Crystal record: MgMn3V4O12 (Im-3)

This crystal was built from CaMn3V4O12 (C2/m) by replacing Ca by Mg.

Structure relaxed by PBE in the program VASP. Relaxed separately: the machine-learned potential MACE-MPA-0.

Computing times, on virtual CPUs of a shared server
Method | k-points | One run
PBE (VASP) | 7×7×7 | 2.5 min on 8 CPUs
MACE-MPA-0 | n/a | under 1 s on 1 CPU
One run is the wall time to compute the 20-atom cell from scratch, at fixed geometry with those k-points, plus any analysis of its bands, orbitals and charges, which differs between methods.

A machine-learned potential finds that this structure, once disturbed, distorts and gains at least 16 meV per atom. The density of states is a broadened average over interpolated bands, and can be 20% or more from the value at the Fermi level itself. PBE often misses the gap of magnetic compounds like this one. The formation energy's elemental references include antiferromagnetic fcc Mn. Bulk MgMn3V4O12 was computed with parallel spins. At its relaxed geometry under PBE, the lower of two antiparallel starts ends about 45 meV per magnetic atom higher, and no other order was tried.

Cubic, Im-3 (No. 204), with a = 7.401 Å
O 24g (0, 0.179, 0.304)
Mg 2a (0, 0, 0)
V 8c (1/4, 1/4, 1/4)
Mn 6b (0, 0, 1/2)

Property | Method and value
Formation energy (eV/atom) | PBE gives −2.079
Spin moment per atom (μB) | PBE gives 0.95
Volume per atom (Å³) | PBE gives 10.13, MACE-MPA-0 gives 10.49
Density of states within 0.4 eV of E_F (states/eV per atom) | PBE gives 0.44

It has no band gap in PBE, and the states at the Fermi level are mainly V d.

At 0 K, MACE-MPA-0 finds it unstable, with imaginary vibration at the zone centre (down to 243i cm⁻¹).